Relaxed structures: HfSiO4

In HfSiO4, one Hf atom in 8 was replaced by Rh or Ir. All runs used one cell of 48 atoms, in which the atoms and the lattice relaxed.

Rh substituting for Hf in HfSiO4 (I41/amd), 1 in 8, spin-polarized, relaxed in HSE06 (doubtful: the result may have an error that comes from the set-up or the analysis):
{"group": "Fmm2", "cell": {"a": 13.09, "b": 13.11, "c": 12.031}, "sites": [["Hf", "4a", 0, 0, 0.1276], ["Hf", "8b", 0.25, 0.25, 0.3759], ["Hf", "8c", 0, 0.2461, 0.249], ["Hf", "8d", 0.2446, 0, 0.499], ["O", "8c", 0, 0.0912, 0.2793], ["O", "8c", 0, 0.0924, 0.7931], ["O", "8c", 0, 0.1513, 0.5938], ["O", "8c", 0, 0.1619, 0.0889], ["O", "8d", 0.0929, 0, 0.9719], ["O", "8d", 0.1002, 0, 0.4472], ["O", "8d", 0.1487, 0, 0.6621], ["O", "8d", 0.1642, 0, 0.1615], ["O", "16e", 0.0918, 0.2456, 0.4102], ["O", "16e", 0.1577, 0.2489, 0.2155], ["O", "16e", 0.2414, 0.0932, 0.8398], ["O", "16e", 0.2486, 0.1577, 0.5357], ["Rh", "4a", 0, 0, 0.6661], ["Si", "4a", 0, 0, 0.3734], ["Si", "4a", 0, 0, 0.8864], ["Si", "8b", 0.25, 0.25, 0.1254], ["Si", "8c", 0, 0.2422, 0.5016], ["Si", "8d", 0.2448, 0, 0.752]]}

Rh substituting for Hf in HfSiO4 (I41/amd), 1 in 8, spin-polarized, relaxed in PBEsol (doubtful: the result may have an error that comes from the set-up or the analysis):
{"group": "Fmm2", "cell": {"a": 13.082, "b": 13.084, "c": 12.049}, "sites": [["Hf", "4a", 0, 0, 0.1274], ["Hf", "8b", 0.25, 0.25, 0.3759], ["Hf", "8c", 0, 0.2463, 0.2494], ["Hf", "8d", 0.245, 0, 0.499], ["O", "8c", 0, 0.0916, 0.2787], ["O", "8c", 0, 0.0939, 0.7937], ["O", "8c", 0, 0.1501, 0.5945], ["O", "8c", 0, 0.1621, 0.0895], ["O", "8d", 0.0932, 0, 0.9726], ["O", "8d", 0.1008, 0, 0.4473], ["O", "8d", 0.1499, 0, 0.6604], ["O", "8d", 0.1629, 0, 0.1612], ["O", "16e", 0.0922, 0.245, 0.4097], ["O", "16e", 0.1574, 0.2492, 0.2162], ["O", "16e", 0.2411, 0.0936, 0.8403], ["O", "16e", 0.249, 0.1573, 0.535], ["Rh", "4a", 0, 0, 0.6656], ["Si", "4a", 0, 0, 0.3734], ["Si", "4a", 0, 0, 0.886], ["Si", "8b", 0.25, 0.25, 0.1255], ["Si", "8c", 0, 0.2416, 0.5015], ["Si", "8d", 0.2452, 0, 0.7519]]}

Rh substituting for Hf in HfSiO4 (I41/amd), 1 in 8, spin-polarized, relaxed in r2SCAN (doubtful: the result may have an error that comes from the set-up or the analysis):
{"group": "Fmm2", "cell": {"a": 13.083, "b": 13.093, "c": 12.057}, "sites": [["Hf", "4a", 0, 0, 0.1276], ["Hf", "8b", 0.25, 0.25, 0.3759], ["Hf", "8c", 0, 0.2462, 0.2491], ["Hf", "8d", 0.2448, 0, 0.4992], ["O", "8c", 0, 0.0915, 0.2798], ["O", "8c", 0, 0.0934, 0.7941], ["O", "8c", 0, 0.1513, 0.5935], ["O", "8c", 0, 0.1616, 0.0888], ["O", "8d", 0.0932, 0, 0.9716], ["O", "8d", 0.1003, 0, 0.4474], ["O", "8d", 0.1502, 0, 0.6613], ["O", "8d", 0.1629, 0, 0.1621], ["O", "16e", 0.0921, 0.2456, 0.4104], ["O", "16e", 0.1574, 0.2491, 0.2152], ["O", "16e", 0.2416, 0.0935, 0.8395], ["O", "16e", 0.2489, 0.1574, 0.5359], ["Rh", "4a", 0, 0, 0.6654], ["Si", "4a", 0, 0, 0.3736], ["Si", "4a", 0, 0, 0.8861], ["Si", "8b", 0.25, 0.25, 0.1254], ["Si", "8c", 0, 0.2425, 0.5014], ["Si", "8d", 0.2455, 0, 0.752]]}

Rh substituting for Hf in HfSiO4 (I41/amd), 1 in 8, spin-polarized, relaxed in r2SCAN+D3(BJ) (doubtful: the result may have an error that comes from the set-up or the analysis):
{"group": "Fmm2", "cell": {"a": 13.054, "b": 13.059, "c": 12.037}, "sites": [["Hf", "4a", 0, 0, 0.1276], ["Hf", "8b", 0.25, 0.25, 0.3759], ["Hf", "8c", 0, 0.2463, 0.2492], ["Hf", "8d", 0.2449, 0, 0.4992], ["O", "8c", 0, 0.0916, 0.2798], ["O", "8c", 0, 0.0935, 0.7941], ["O", "8c", 0, 0.1507, 0.5933], ["O", "8c", 0, 0.1617, 0.0888], ["O", "8d", 0.0932, 0, 0.9716], ["O", "8d", 0.1003, 0, 0.4475], ["O", "8d", 0.1503, 0, 0.6611], ["O", "8d", 0.1627, 0, 0.1621], ["O", "16e", 0.0922, 0.2455, 0.4105], ["O", "16e", 0.1573, 0.2491, 0.2152], ["O", "16e", 0.2415, 0.0936, 0.8394], ["O", "16e", 0.249, 0.1573, 0.5359], ["Rh", "4a", 0, 0, 0.6652], ["Si", "4a", 0, 0, 0.3736], ["Si", "4a", 0, 0, 0.8861], ["Si", "8b", 0.25, 0.25, 0.1255], ["Si", "8c", 0, 0.2422, 0.5014], ["Si", "8d", 0.2456, 0, 0.7519]]}

Ir substituting for Hf in HfSiO4 (I41/amd), 1 in 8, spin-polarized, relaxed in HSE06 (doubtful: the result may have an error that comes from the set-up or the analysis):
{"group": "Fmm2", "cell": {"a": 13.098, "b": 13.099, "c": 12.044}, "sites": [["Hf", "4a", 0, 0, 0.3736], ["Hf", "8b", 0.25, 0.25, 0.125], ["Hf", "8c", 0, 0.2448, 0.0021], ["Hf", "8d", 0.2457, 0, 0.2514], ["Ir", "4a", 0, 0, 0.835], ["O", "8c", 0, 0.0928, 0.5288], ["O", "8c", 0, 0.1007, 0.0551], ["O", "8c", 0, 0.15, 0.8393], ["O", "8c", 0, 0.1633, 0.3392], ["O", "8d", 0.0912, 0, 0.2222], ["O", "8d", 0.0937, 0, 0.7065], ["O", "8d", 0.1486, 0, 0.9085], ["O", "8d", 0.1635, 0, 0.412], ["O", "16e", 0.0932, 0.2413, 0.6613], ["O", "16e", 0.1577, 0.2491, 0.9653], ["O", "16e", 0.2444, 0.0918, 0.0907], ["O", "16e", 0.2494, 0.1576, 0.2856], ["Si", "4a", 0, 0, 0.128], ["Si", "4a", 0, 0, 0.6143], ["Si", "8b", 0.25, 0.25, 0.3755], ["Si", "8c", 0, 0.2455, 0.7491], ["Si", "8d", 0.2408, 0, 0.9996]]}

Ir substituting for Hf in HfSiO4 (I41/amd), 1 in 8, spin-polarized, relaxed in PBEsol (doubtful: the result may have an error that comes from the set-up or the analysis):
{"group": "Fmm2", "cell": {"a": 13.076, "b": 13.089, "c": 12.059}, "sites": [["Hf", "4a", 0, 0, 0.3739], ["Hf", "8b", 0.25, 0.25, 0.125], ["Hf", "8c", 0, 0.2452, 0.0021], ["Hf", "8d", 0.2458, 0, 0.2511], ["Ir", "4a", 0, 0, 0.8352], ["O", "8c", 0, 0.0931, 0.5282], ["O", "8c", 0, 0.1013, 0.0548], ["O", "8c", 0, 0.1507, 0.8408], ["O", "8c", 0, 0.1624, 0.3397], ["O", "8d", 0.0915, 0, 0.2227], ["O", "8d", 0.0952, 0, 0.706], ["O", "8d", 0.1478, 0, 0.9076], ["O", "8d", 0.1634, 0, 0.4115], ["O", "16e", 0.0937, 0.241, 0.6608], ["O", "16e", 0.1573, 0.2494, 0.9659], ["O", "16e", 0.2439, 0.0922, 0.0912], ["O", "16e", 0.2496, 0.1573, 0.2849], ["Si", "4a", 0, 0, 0.1278], ["Si", "4a", 0, 0, 0.6147], ["Si", "8b", 0.25, 0.25, 0.3754], ["Si", "8c", 0, 0.2458, 0.7492], ["Si", "8d", 0.2404, 0, 0.9996]]}

Ir substituting for Hf in HfSiO4 (I41/amd), 1 in 8, spin-polarized, relaxed in r2SCAN (doubtful: the result may have an error that comes from the set-up or the analysis):
{"group": "Fmm2", "cell": {"a": 13.084, "b": 13.09, "c": 12.068}, "sites": [["Hf", "4a", 0, 0, 0.3737], ["Hf", "8b", 0.25, 0.25, 0.125], ["Hf", "8c", 0, 0.2449, 0.002], ["Hf", "8d", 0.2458, 0, 0.2514], ["Ir", "4a", 0, 0, 0.8354], ["O", "8c", 0, 0.0931, 0.5291], ["O", "8c", 0, 0.1007, 0.0548], ["O", "8c", 0, 0.1511, 0.8398], ["O", "8c", 0, 0.1623, 0.3388], ["O", "8d", 0.0914, 0, 0.2216], ["O", "8d", 0.0945, 0, 0.7057], ["O", "8d", 0.149, 0, 0.9087], ["O", "8d", 0.1629, 0, 0.4122], ["O", "16e", 0.0935, 0.2415, 0.6616], ["O", "16e", 0.1574, 0.2493, 0.9651], ["O", "16e", 0.2445, 0.0922, 0.0905], ["O", "16e", 0.2495, 0.1573, 0.2858], ["Si", "4a", 0, 0, 0.1277], ["Si", "4a", 0, 0, 0.6145], ["Si", "8b", 0.25, 0.25, 0.3755], ["Si", "8c", 0, 0.2461, 0.7491], ["Si", "8d", 0.2413, 0, 0.9997]]}

Ir substituting for Hf in HfSiO4 (I41/amd), 1 in 8, spin-polarized, relaxed in r2SCAN+D3(BJ) (doubtful: the result may have an error that comes from the set-up or the analysis):
{"group": "Fmm2", "cell": {"a": 13.051, "b": 13.061, "c": 12.049}, "sites": [["Hf", "4a", 0, 0, 0.3737], ["Hf", "8b", 0.25, 0.25, 0.125], ["Hf", "8c", 0, 0.2451, 0.0019], ["Hf", "8d", 0.2458, 0, 0.2513], ["Ir", "4a", 0, 0, 0.8356], ["O", "8c", 0, 0.0932, 0.5291], ["O", "8c", 0, 0.1008, 0.0547], ["O", "8c", 0, 0.1511, 0.84], ["O", "8c", 0, 0.1621, 0.3387], ["O", "8d", 0.0915, 0, 0.2215], ["O", "8d", 0.0947, 0, 0.7057], ["O", "8d", 0.1485, 0, 0.9088], ["O", "8d", 0.1629, 0, 0.4122], ["O", "16e", 0.0936, 0.2414, 0.6617], ["O", "16e", 0.1573, 0.2494, 0.965], ["O", "16e", 0.2444, 0.0922, 0.0904], ["O", "16e", 0.2496, 0.1572, 0.2859], ["Si", "4a", 0, 0, 0.1276], ["Si", "4a", 0, 0, 0.6146], ["Si", "8b", 0.25, 0.25, 0.3755], ["Si", "8c", 0, 0.2461, 0.7492], ["Si", "8d", 0.2411, 0, 0.9997]]}
